Relaxed structures: Ta3Nb4Co6

In Ta3Nb4Co6, every Co atom was replaced by Ru, Rh or Ir. Each began in the structure of Ta3Nb4Co6, and the atoms and the lattice relaxed within its symmetry.

Ta3Nb4Ru6 (R-3m), relaxed in PBEsol (Quantum ESPRESSO):
{"group": "R-3m", "cell": {"a": 5.231, "c": 26.102}, "sites": [["Nb", "6c", 0, 0, 0.347], ["Nb", "6c", 0, 0, 0.4509], ["Ru", "18h", 0.0046, 0.5023, 0.4121], ["Ta", "3a", 0, 0, 0], ["Ta", "6c", 0, 0, 0.1679]]}

Ta3Nb4Rh6 (R-3m), relaxed in PBEsol (Quantum ESPRESSO):
{"group": "R-3m", "cell": {"a": 5.197, "c": 26.342}, "sites": [["Nb", "6c", 0, 0, 0.3487], ["Nb", "6c", 0, 0, 0.4523], ["Rh", "18h", 0.0055, 0.5027, 0.4124], ["Ta", "3a", 0, 0, 0], ["Ta", "6c", 0, 0, 0.1666]]}

Ta3Nb4Ir6 (R-3m), relaxed in PBEsol (Quantum ESPRESSO):
{"group": "R-3m", "cell": {"a": 5.242, "c": 26.482}, "sites": [["Ir", "18h", 0.0058, 0.5029, 0.4127], ["Nb", "6c", 0, 0, 0.3487], ["Nb", "6c", 0, 0, 0.4518], ["Ta", "3a", 0, 0, 0], ["Ta", "6c", 0, 0, 0.1661]]}

Ta3Nb4Ir6 (R-3m), held on the lattice of Ta3Nb4Co6, relaxed in r2SCAN (VASP):
{"group": "R-3m", "cell": {"a": 4.956, "c": 25.805}, "sites": [["Ir", "18h", 0.0052, 0.5026, 0.412], ["Nb", "6c", 0, 0, 0.3505], ["Nb", "6c", 0, 0, 0.454], ["Ta", "3a", 0, 0, 0], ["Ta", "6c", 0, 0, 0.1663]]}

Ta3Nb4Ir6 (R-3m), held on the lattice of Ta3Nb4Co6, relaxed in PBEsol (Quantum ESPRESSO):
{"group": "R-3m", "cell": {"a": 4.917, "c": 25.706}, "sites": [["Ir", "18h", 0.0049, 0.5024, 0.4121], ["Nb", "6c", 0, 0, 0.3504], ["Nb", "6c", 0, 0, 0.454], ["Ta", "3a", 0, 0, 0], ["Ta", "6c", 0, 0, 0.1664]]}
